Relaxed structures: MgZrRuRh

In MgZrRuRh, every Ru atom was replaced by Co, Cu or Ir. Each began in the structure of MgZrRuRh, and the atoms and the lattice relaxed within its symmetry.

MgZrRuRh (P-42m), relaxed in r2SCAN+rVV10:
{"group": "P-42m", "cell": {"a": 6.369, "c": 6.28}, "sites": [["Mg", "1a", 0, 0, 0], ["Mg", "1b", 0.5, 0.5, 0.5], ["Mg", "2f", 0, 0.5, 0.5], ["Rh", "4n", 0.2497, 0.2497, 0.7477], ["Ru", "4n", 0.2528, 0.2528, 0.2488], ["Zr", "1c", 0, 0, 0.5], ["Zr", "1d", 0.5, 0.5, 0], ["Zr", "2e", 0, 0.5, 0]]}

MgZrRuRh (P-42m), relaxed in HSE06:
{"group": "P-42m", "cell": {"a": 6.365, "c": 6.281}, "sites": [["Mg", "1a", 0, 0, 0], ["Mg", "1b", 0.5, 0.5, 0.5], ["Mg", "2f", 0, 0.5, 0.5], ["Rh", "4n", 0.2499, 0.2499, 0.7488], ["Ru", "4n", 0.2528, 0.2528, 0.2481], ["Zr", "1c", 0, 0, 0.5], ["Zr", "1d", 0.5, 0.5, 0], ["Zr", "2e", 0, 0.5, 0]]}

MgZrRuRh (P-42m), relaxed in HSEsol+SOC:
{"group": "P-42m", "cell": {"a": 6.319, "c": 6.233}, "sites": [["Mg", "1a", 0, 0, 0], ["Mg", "1b", 0.5, 0.5, 0.5], ["Mg", "2f", 0, 0.5, 0.5], ["Rh", "4n", 0.25, 0.25, 0.7487], ["Ru", "4n", 0.2528, 0.2528, 0.2482], ["Zr", "1c", 0, 0, 0.5], ["Zr", "1d", 0.5, 0.5, 0], ["Zr", "2e", 0, 0.5, 0]]}

MgZrCoRh (P-42m), relaxed in PBEsol:
{"group": "P-42m", "cell": {"a": 6.291, "c": 6.116}, "sites": [["Co", "4n", 0.2537, 0.2537, 0.2456], ["Mg", "1a", 0, 0, 0], ["Mg", "1b", 0.5, 0.5, 0.5], ["Mg", "2f", 0, 0.5, 0.5], ["Rh", "4n", 0.2514, 0.2514, 0.7489], ["Zr", "1c", 0, 0, 0.5], ["Zr", "1d", 0.5, 0.5, 0], ["Zr", "2e", 0, 0.5, 0]]}

MgZrCoRh (P-42m), relaxed in r2SCAN+rVV10:
{"group": "P-42m", "cell": {"a": 6.299, "c": 6.154}, "sites": [["Co", "4n", 0.2534, 0.2534, 0.2478], ["Mg", "1a", 0, 0, 0], ["Mg", "1b", 0.5, 0.5, 0.5], ["Mg", "2f", 0, 0.5, 0.5], ["Rh", "4n", 0.2516, 0.2516, 0.7487], ["Zr", "1c", 0, 0, 0.5], ["Zr", "1d", 0.5, 0.5, 0], ["Zr", "2e", 0, 0.5, 0]]}

MgZrCoRh (P-42m), relaxed in HSE06:
{"group": "P-42m", "cell": {"a": 6.292, "c": 6.174}, "sites": [["Co", "4n", 0.2525, 0.2525, 0.2481], ["Mg", "1a", 0, 0, 0], ["Mg", "1b", 0.5, 0.5, 0.5], ["Mg", "2f", 0, 0.5, 0.5], ["Rh", "4n", 0.2518, 0.2518, 0.7517], ["Zr", "1c", 0, 0, 0.5], ["Zr", "1d", 0.5, 0.5, 0], ["Zr", "2e", 0, 0.5, 0]]}

MgZrCoRh (P-42m), relaxed in HSEsol+SOC:
{"group": "P-42m", "cell": {"a": 6.243, "c": 6.118}, "sites": [["Co", "4n", 0.2527, 0.2527, 0.2478], ["Mg", "1a", 0, 0, 0], ["Mg", "1b", 0.5, 0.5, 0.5], ["Mg", "2f", 0, 0.5, 0.5], ["Rh", "4n", 0.2519, 0.2519, 0.7511], ["Zr", "1c", 0, 0, 0.5], ["Zr", "1d", 0.5, 0.5, 0], ["Zr", "2e", 0, 0.5, 0]]}

MgZrCuRh (P-42m), relaxed in PBEsol:
{"group": "P-42m", "cell": {"a": 6.358, "c": 6.366}, "sites": [["Cu", "4n", 0.2503, 0.2503, 0.2622], ["Mg", "1a", 0, 0, 0], ["Mg", "1b", 0.5, 0.5, 0.5], ["Mg", "2f", 0, 0.5, 0.5], ["Rh", "4n", 0.2545, 0.2545, 0.7619], ["Zr", "1c", 0, 0, 0.5], ["Zr", "1d", 0.5, 0.5, 0], ["Zr", "2e", 0, 0.5, 0]]}

MgZrCuRh (P-42m), relaxed in r2SCAN+rVV10:
{"group": "P-42m", "cell": {"a": 6.375, "c": 6.381}, "sites": [["Cu", "4n", 0.251, 0.251, 0.2639], ["Mg", "1a", 0, 0, 0], ["Mg", "1b", 0.5, 0.5, 0.5], ["Mg", "2f", 0, 0.5, 0.5], ["Rh", "4n", 0.2546, 0.2546, 0.7604], ["Zr", "1c", 0, 0, 0.5], ["Zr", "1d", 0.5, 0.5, 0], ["Zr", "2e", 0, 0.5, 0]]}

MgZrCuRh (P-42m), relaxed in HSE06:
{"group": "P-42m", "cell": {"a": 6.392, "c": 6.436}, "sites": [["Cu", "4n", 0.2509, 0.2509, 0.2639], ["Mg", "1a", 0, 0, 0], ["Mg", "1b", 0.5, 0.5, 0.5], ["Mg", "2f", 0, 0.5, 0.5], ["Rh", "4n", 0.2547, 0.2547, 0.7639], ["Zr", "1c", 0, 0, 0.5], ["Zr", "1d", 0.5, 0.5, 0], ["Zr", "2e", 0, 0.5, 0]]}

MgZrCuRh (P-42m), relaxed in HSEsol+SOC:
{"group": "P-42m", "cell": {"a": 6.336, "c": 6.381}, "sites": [["Cu", "4n", 0.251, 0.251, 0.2637], ["Mg", "1a", 0, 0, 0], ["Mg", "1b", 0.5, 0.5, 0.5], ["Mg", "2f", 0, 0.5, 0.5], ["Rh", "4n", 0.2546, 0.2546, 0.7631], ["Zr", "1c", 0, 0, 0.5], ["Zr", "1d", 0.5, 0.5, 0], ["Zr", "2e", 0, 0.5, 0]]}

MgZrIrRh (P-42m), relaxed in PBEsol:
{"group": "P-42m", "cell": {"a": 6.414, "c": 6.215}, "sites": [["Ir", "4n", 0.2529, 0.2529, 0.249], ["Mg", "1a", 0, 0, 0], ["Mg", "1b", 0.5, 0.5, 0.5], ["Mg", "2f", 0, 0.5, 0.5], ["Rh", "4n", 0.2514, 0.2514, 0.7471], ["Zr", "1c", 0, 0, 0.5], ["Zr", "1d", 0.5, 0.5, 0], ["Zr", "2e", 0, 0.5, 0]]}

MgZrIrRh (P-42m), relaxed in r2SCAN+rVV10:
{"group": "P-42m", "cell": {"a": 6.421, "c": 6.243}, "sites": [["Ir", "4n", 0.2528, 0.2528, 0.2497], ["Mg", "1a", 0, 0, 0], ["Mg", "1b", 0.5, 0.5, 0.5], ["Mg", "2f", 0, 0.5, 0.5], ["Rh", "4n", 0.2515, 0.2515, 0.7464], ["Zr", "1c", 0, 0, 0.5], ["Zr", "1d", 0.5, 0.5, 0], ["Zr", "2e", 0, 0.5, 0]]}

MgZrIrRh (P-42m), relaxed in HSE06:
{"group": "P-42m", "cell": {"a": 6.415, "c": 6.25}, "sites": [["Ir", "4n", 0.2528, 0.2528, 0.2489], ["Mg", "1a", 0, 0, 0], ["Mg", "1b", 0.5, 0.5, 0.5], ["Mg", "2f", 0, 0.5, 0.5], ["Rh", "4n", 0.2514, 0.2514, 0.7472], ["Zr", "1c", 0, 0, 0.5], ["Zr", "1d", 0.5, 0.5, 0], ["Zr", "2e", 0, 0.5, 0]]}

MgZrIrRh (P-42m), relaxed in HSEsol+SOC:
{"group": "P-42m", "cell": {"a": 6.37, "c": 6.208}, "sites": [["Ir", "4n", 0.2528, 0.2528, 0.2493], ["Mg", "1a", 0, 0, 0], ["Mg", "1b", 0.5, 0.5, 0.5], ["Mg", "2f", 0, 0.5, 0.5], ["Rh", "4n", 0.2514, 0.2514, 0.7472], ["Zr", "1c", 0, 0, 0.5], ["Zr", "1d", 0.5, 0.5, 0], ["Zr", "2e", 0, 0.5, 0]]}

MgZrCoRh (P-42m), held on the lattice of MgZrRuRh, relaxed in r2SCAN:
{"group": "P-42m", "cell": {"a": 6.389, "c": 6.301}, "sites": [["Co", "4n", 0.2534, 0.2534, 0.2452], ["Mg", "1a", 0, 0, 0], ["Mg", "1b", 0.5, 0.5, 0.5], ["Mg", "2f", 0, 0.5, 0.5], ["Rh", "4n", 0.2514, 0.2514, 0.7513], ["Zr", "1c", 0, 0, 0.5], ["Zr", "1d", 0.5, 0.5, 0], ["Zr", "2e", 0, 0.5, 0]]}

MgZrCoRh (P-42m), held on the lattice of MgZrRuRh, relaxed in PBEsol:
{"group": "P-42m", "cell": {"a": 6.353, "c": 6.259}, "sites": [["Co", "4n", 0.2537, 0.2537, 0.2429], ["Mg", "1a", 0, 0, 0], ["Mg", "1b", 0.5, 0.5, 0.5], ["Mg", "2f", 0, 0.5, 0.5], ["Rh", "4n", 0.2511, 0.2511, 0.7513], ["Zr", "1c", 0, 0, 0.5], ["Zr", "1d", 0.5, 0.5, 0], ["Zr", "2e", 0, 0.5, 0]]}

MgZrCoRh (P-42m), held on the lattice of MgZrRuRh, relaxed in r2SCAN+rVV10:
{"group": "P-42m", "cell": {"a": 6.369, "c": 6.28}, "sites": [["Co", "4n", 0.2533, 0.2533, 0.2456], ["Mg", "1a", 0, 0, 0], ["Mg", "1b", 0.5, 0.5, 0.5], ["Mg", "2f", 0, 0.5, 0.5], ["Rh", "4n", 0.2514, 0.2514, 0.7509], ["Zr", "1c", 0, 0, 0.5], ["Zr", "1d", 0.5, 0.5, 0], ["Zr", "2e", 0, 0.5, 0]]}

MgZrCoRh (P-42m), held on the lattice of MgZrRuRh, relaxed in HSE06:
{"group": "P-42m", "cell": {"a": 6.365, "c": 6.281}, "sites": [["Co", "4n", 0.2523, 0.2523, 0.2465], ["Mg", "1a", 0, 0, 0], ["Mg", "1b", 0.5, 0.5, 0.5], ["Mg", "2f", 0, 0.5, 0.5], ["Rh", "4n", 0.2517, 0.2517, 0.7541], ["Zr", "1c", 0, 0, 0.5], ["Zr", "1d", 0.5, 0.5, 0], ["Zr", "2e", 0, 0.5, 0]]}

MgZrCoRh (P-42m), held on the lattice of MgZrRuRh, relaxed in HSEsol+SOC:
{"group": "P-42m", "cell": {"a": 6.319, "c": 6.233}, "sites": [["Co", "4n", 0.2525, 0.2525, 0.2459], ["Mg", "1a", 0, 0, 0], ["Mg", "1b", 0.5, 0.5, 0.5], ["Mg", "2f", 0, 0.5, 0.5], ["Rh", "4n", 0.2518, 0.2518, 0.7536], ["Zr", "1c", 0, 0, 0.5], ["Zr", "1d", 0.5, 0.5, 0], ["Zr", "2e", 0, 0.5, 0]]}
